Computed properties of CrCdO6I (P-31c)

This crystal was modelled from CrCdO6I (P312) by rearranging the Cr and I atoms into a pattern of space group P-31c.

VASP relaxed the cell in r2SCAN, with PBE PAW potentials (O, Cr, Cd, I), a 520 eV cutoff, Gaussian smearing of 0.1 eV. That geometry also served for the hybrid HSE06 (VASP).

Computing times, on virtual CPUs of a shared AMD EPYC server
Method | k-points | One run
r2SCAN (VASP) | 8×8×4 | not given
HSE06 (VASP) | 4×4×2 | not given
PBEsol+DMFT (w2dynamics) | 8×8×4 | 12 min on 8 CPUs
One run is the wall time to compute the 18-atom cell from scratch, at fixed geometry with those k-points, plus any analysis of its bands, orbitals and charges, which differs between methods. DMFT's k-points and times are for primitive cells, which can have fewer atoms, and one run covers its bands and all the iterations of its loop.

Spin-orbit coupling is left out of the properties listed below, though the crystal holds I. The formation energy's elemental references include the I2 molecule. Bulk CrCdO6I (P-31c order) was computed with parallel spins. At its relaxed geometry under PBEsol, one antiparallel start ends about 870 meV per magnetic atom higher, and no other order was tried.

The crystal is trigonal (P-31c). Its primitive cell in fractional coordinates:
a, b, c = 5.115, 5.115, 9.651 Å; α, β, γ = 90°, 90°, 120°
O 0.3766 0.0172 0.3588
O 0.3629 0.9898 0.8588
O 0.988 0.3647 0.3588
O 0.0155 0.3784 0.8588
O 0.6406 0.6287 0.3588
O 0.6269 0.6424 0.8588
O 0.988 0.6287 0.1412
O 0.0155 0.6424 0.6412
O 0.6406 0.0172 0.1412
O 0.6269 0.9898 0.6412
O 0.3766 0.3647 0.1412
O 0.3629 0.3784 0.6412
Cr 0.3351 0.6702 0.25
Cr 0.6684 0.3368 0.75
I 0.3351 0.6702 0.75
I 0.6684 0.3368 0.25
Cd 0.0018 0.0035 0
Cd 0.0018 0.0035 0.5

At 0 K, the machine-learned potential PET-OMat-S finds no imaginary vibration in a supercell of 72 atoms.

Method | Band gap (eV) | Formation energy (eV/atom) | Spin moment per atom (μB) | Volume per atom (Å³)
r2SCAN | 1.17 | −1.267 | 0.33 | 12.15
HSE06 | 2.75 | n/a | 0.33 | n/a

In r2SCAN the valence edge is mainly Cr d and O p. PBEsol in the program VASP disagrees on the band gap, giving 0.00 eV. Dynamical mean-field theory (PBEsol+DMFT in w2dynamics; U = 5.7 eV and J = 0.7 eV on Cr d; a static U of 3 eV on I p and 8 eV on O p) describes the paramagnet at 600 K. Such results depend on U and J, and a gap is typically 0.6 eV off. The paramagnet is an insulator, whose states are 75% Cr d just below the gap and 23% just above. It has a gap of about 2.2 eV and unscreened d moments of up to 2.9 μB.